La3Li3Bi4 (I-43d)

La3Li3Bi4 was built from La3Cu3Bi4 (I-43d) by replacing Cu by Li.

We optimised the atoms and lattice with plane-wave PBEsol in VASP, keeping the symmetry. We then ran G0W0@r2SCAN (VASP) on the result. For comparison we relaxed it with the machine-learned potential MACE-MPA-0.

Computing times, on virtual CPUs of a shared Intel Xeon server
Method | k-points | One run
PBEsol (VASP) | 3×3×3 | 7.6 min on 4 CPUs
PBEsol0 (VASP) | 2×2×2 | 11 min on 16 CPUs
HSE06 (VASP) | 2×2×2 | 11 min on 16 CPUs
G0W0@r2SCAN (VASP) | 2×2×2 | 29 min on 16 CPUs
MACE-MPA-0 | n/a | under 1 s on 1 CPU
One run is the wall time to compute the 20-atom cell from scratch, at fixed geometry with those k-points, plus any analysis of its bands, orbitals and charges, which differs between methods. Semilocal runs correct the energies, forces and stresses of HSE06 (VASP) for a coarse k-mesh, and a single run's time leaves them out.

The G0W0@r2SCAN gap is rough, as its basis and k-mesh aren't fully converged. Spin-orbit coupling is left out of the properties listed below, though the crystal holds Bi.

The crystal is cubic (I-43d). Its primitive cell in POSCAR format:
La3Li3Bi4
1.0
0 5.0427 -7.1314
0 5.0427 7.1314
7.1314 -5.0427 0
Li La Bi
6 6 8
Direct
0.875 0.125 0.75
0.125 0.75 0.875
0.625 0.375 0.25
0.375 0.25 0.625
0.25 0.625 0.375
0.75 0.875 0.125
0.375 0.625 0.75
0.625 0.75 0.375
0.125 0.875 0.25
0.875 0.25 0.125
0.25 0.125 0.875
0.75 0.375 0.625
0.1572 0.5 0
0 0.6572 0.5
0.3428 0.3428 0.3428
0.5 0 0.6572
0 0.1572 0.5
0.6572 0.5 0
0.5 0 0.1572
0.8428 0.8428 0.8428

Property | Method and value
Band gap (eV) | PBEsol gives 0.37, G0W0@r2SCAN gives 0.65
Formation energy (eV/atom) | PBEsol gives −0.770, MACE-MPA-0 gives −0.733
Volume per atom (Å³) | PBEsol gives 25.65, MACE-MPA-0 gives 26.96
Bulk modulus (GPa) | MACE-MPA-0 gives 41

In PBEsol the gap is indirect. The hybrid PBEsol0 in the program VASP disagrees on the band gap, giving 1.27 eV.

At 0 K, MACE-MPA-0 finds no imaginary vibration at the zone centre.